Monoclinic TiPt4Au4 from first principles

TiPt4Au4 was built from TiPt8 (I4/mmm) by replacing 50% of the Pt by Au in an ordered pattern.

r2SCAN: meta-GGA DFT (our DFT code), gave the structure
HSE06: hybrid DFT (our DFT code), relaxed for itself
PBEsol: plane-wave DFT (our DFT code), relaxed for itself
SevenNet-0: machine-learned potential, relaxed for itself

Computing times, on virtual CPUs of a shared AMD EPYC server
Method | k-points | One run
r2SCAN (our DFT code) | 9×9×9 | 5.4 min on 2 CPUs
r2SCAN (VASP) | 9×9×9 | not given
PBEsol (our DFT code) | 9×9×9 | 4 min on 2 CPUs
OFR2 (VASP) | 9×9×9 | not given
r2SCAN+SOC (our DFT code) | 9×9×9 | 3.3 min on 8 CPUs
HISS (our DFT code) | 9×9×9 | 5.4 min on 16 CPUs
HSE06 (our DFT code) | 9×9×9 | 4.7 min on 16 CPUs
SevenNet-0 | n/a | under 1 s on 1 CPU
One run is the wall time to compute the 9-atom cell from scratch, at fixed geometry with those k-points, plus any analysis of its bands, orbitals and charges, which differs between methods.

HSE06 tends to make a metal's bands too wide and its moments too large, so a GGA is often nearer to measurement. The density of states is a broadened average over interpolated bands, and can be 20% or more from the value at the Fermi level itself.

Formation energy (eV/atom): r2SCAN gives −0.316, HSE06 gives −0.345, PBEsol gives −0.304, SevenNet-0 gives −0.293
Volume per atom (Å³): r2SCAN gives 16.19, HSE06 gives 16.12, PBEsol gives 15.82, SevenNet-0 gives 16.52
Bulk modulus (GPa): SevenNet-0 gives 184
Density of states within 0.4 eV of E_F (states/eV per atom): r2SCAN gives 0.38, HSE06 gives 0.26, PBEsol gives 0.42

It has no band gap in r2SCAN. It has none in HISS or HSE06 either.

At 0 K, SevenNet-0 finds no imaginary vibration in a supercell of 72 atoms. Its r2SCAN energy of mixing from TiPt8 and TiAu8 in the I4/mmm structure is −17 meV/atom.

The crystal is monoclinic (Cm). Its primitive cell in POSCAR format:
TiPt4Au4
1.0
-4.2837 4.3057 1.9705
4.2837 -4.3057 1.9705
4.2937 4.3157 -1.9705
Ti Au Pt
1 4 4
Direct
0.9889 0.0085 0.9974
0.3344 0.3321 0.6664
0.6641 0.3343 0.9984
0.003 0.3346 0.3376
0.3328 0.0013 0.3341
0.6563 0.656 0.3123
0.3418 0.6538 0.9956
0.0038 0.6766 0.6803
0.675 0.0029 0.6779